Crystal record: Mg3CdTa2Pd18 (I4mm)

This crystal was modelled from Mg2TaPd9 (P4/mmm) by replacing 25% of the Mg by Cd in an ordered pattern.

How was it computed?
Our DFT code relaxed the cell in r2SCAN, with our DFT code's soft PAW datasets, plane waves to 500 eV, Gaussian smearing of 0.1 eV. That geometry also served for the hybrid HSE06 (our DFT code). A copy was also relaxed with PBEsol (our DFT code) and the machine-learned potential MACE-MPA-0.

Computing times, on virtual CPUs of a shared AMD EPYC server
Method | k-points | One run
r2SCAN (our DFT code) | 6×6×6 | 3.8 min on 2 CPUs
r2SCAN (VASP) | 6×6×6 | not given
PBEsol (our DFT code) | 6×6×6 | 2.3 min on 2 CPUs
r2SCAN+D3(BJ)-ATM (our DFT code) | 6×6×6 | 1.9 min on 2 CPUs
HSE06 (our DFT code) | 6×6×6 | 2.5 min on 16 CPUs
MACE-MPA-0 | n/a | under 1 s on 1 CPU
One run is the wall time to compute the 24-atom cell from scratch, at fixed geometry with those k-points, plus any analysis of its bands, orbitals and charges, which differs between methods.

HSE06 tends to make a metal's bands too wide and its moments too large, so a GGA is often nearer to measurement. The density of states is a broadened average over interpolated bands, and can be 20% or more from the value at the Fermi level itself.

Where are the atoms?
data_Mg3CdTa2Pd18
_symmetry_space_group_name_H-M 'I4mm'
_symmetry_Int_Tables_number 107
_cell_length_a 5.562
_cell_length_b 5.562
_cell_length_c 23.813
_cell_angle_alpha 90
_cell_angle_beta 90
_cell_angle_gamma 90
loop_
_atom_site_label
_atom_site_fract_x
_atom_site_fract_y
_atom_site_fract_z
Cd1 0 0 0.1677
Mg1 0 0 0.6683
Mg2 0 0 0.3323
Mg3 0 0 0.8324
Pd1 0 0.5 0.4994
Pd2 0.2515 0.2515 0.2512
Pd3 0 0.5 0.1645
Pd4 0 0.5 0.336
Pd5 0.2507 0.2507 0.0792
Pd6 0.25 0.25 0.4196
Ta1 0 0 0.9991
Ta2 0 0 0.5

What does the calculation predict?
Property | Method and value
Formation energy (eV/atom) | r2SCAN gives −0.486, PBEsol gives −0.486, MACE-MPA-0 gives −0.487
Volume per atom (Å³) | r2SCAN gives 15.34, PBEsol gives 15.04, MACE-MPA-0 gives 15.88
Bulk modulus (GPa) | MACE-MPA-0 gives 141
Density of states within 0.4 eV of E_F (states/eV per atom) | r2SCAN gives 0.65, HSE06 gives 0.44, PBEsol gives 0.71

It has no band gap in r2SCAN, and the states at the Fermi level are mainly Pd d. It has none in HSE06 either.

What is known of its stability?
At 0 K, MACE-MPA-0 finds no imaginary vibration at the zone centre.